Relaxed structures: TiC

Films of TiC with (110) faces were cut to different thicknesses. Each has the bulk's composition, and bare surfaces. The in-plane lattice was held at the bulk's, and all atoms relaxed.

The (110) surface of TiC (F-43m), 11.6 Å film, relaxed in PBEsol (GPAW):
14
Lattice="3.3147 0 0 0 4.6878 0 0 0 22.9487" pbc="T T F"
C 1.657 2.447 6.593
Ti 0 3.508 6.56
Ti 1.657 1.182 8.134
C 0 4.669 8.14
C 1.657 2.322 9.826
Ti 0 3.491 9.813
Ti 1.657 1.134 11.474
C 0 4.646 11.474
C 1.657 2.322 13.122
Ti 0 3.491 13.135
Ti 1.657 1.182 14.815
C 0 4.669 14.809
C 1.657 2.447 16.355
Ti 0 3.508 16.389

The (110) surface of TiC (F-43m), 14.9 Å film, relaxed in PBEsol (GPAW):
18
Lattice="3.3147 0 0 0 4.6878 0 0 0 26.2649" pbc="T T F"
C 1.657 2.457 6.59
Ti 0 3.518 6.557
Ti 1.657 1.192 8.13
C 0 4.679 8.137
C 1.657 2.33 9.824
Ti 0 3.499 9.811
Ti 1.657 1.141 11.47
C 0 4.653 11.47
C 1.657 2.312 13.132
Ti 0 3.484 13.132
Ti 1.657 1.141 14.795
C 0 4.653 14.795
C 1.657 2.33 16.441
Ti 0 3.499 16.454
Ti 1.657 1.192 18.135
C 0 4.679 18.128
C 1.657 2.457 19.675
Ti 0 3.518 19.708
